Crystal record: YTiO3 (R3c)

YTiO3 was modelled from Al2O3 (R-3c) by replacing 50% of the Al by In in an ordered pattern, then replacing In by Ti, then replacing Al by Y.

The DFT code relaxed the cell in LDA, with the DFT code's soft PAW datasets, plane waves to 420 eV, Gaussian smearing of 0.1 eV. That geometry also served for r2SCAN. A copy was also relaxed with the machine-learned potential SevenNet-l3i5.

Computing times, on virtual CPUs of a shared Intel Xeon (Granite Rapids) server
Method | k-points | One run
LDA | 8×8×8 | 2.8 min on 2 CPUs
r2SCAN | 8×8×8 | 82 s on 4 CPUs
HSE06 | 5×5×5 | 2.3 min on 8 CPUs
SevenNet-l3i5 | n/a | under 1 s on 1 CPU
One run is the wall time to compute the 10-atom cell from scratch, at fixed geometry with those k-points, plus any analysis of its bands, orbitals and charges, which differs between methods.

LDA often misses the gap of magnetic compounds like this one. The spins were started parallel, and another order may lie lower.

The crystal is trigonal (R3c). Its primitive cell in fractional coordinates:
a, b, c = 5.484, 5.484, 5.484 Å; α, β, γ = 58.86°, 58.86°, 58.86°
O 0.4972 0.0747 0.6974
O 0.9972 0.1974 0.5747
O 0.0747 0.6974 0.4972
O 0.6974 0.4972 0.0747
O 0.1974 0.5747 0.9972
O 0.5747 0.9972 0.1974
Y 0.6293 0.6293 0.6293
Y 0.1293 0.1293 0.1293
Ti 0.8514 0.8514 0.8514
Ti 0.3514 0.3514 0.3514

Property | Method and value
Formation energy (eV/atom) | LDA gives −3.558
Spin moment per atom (μB) | LDA gives 0.19, r2SCAN gives 0.20
Volume per atom (Å³) | LDA gives 11.36, SevenNet-l3i5 gives 12.22
Bulk modulus (GPa) | SevenNet-l3i5 gives 141

It has no band gap in LDA, and the states at the Fermi level are mainly Ti d.

A sample of this composition has been made, with a cell that fits Pnma (Voufack et al., 2019).

At 0 K, LDA finds no imaginary vibration at the zone centre.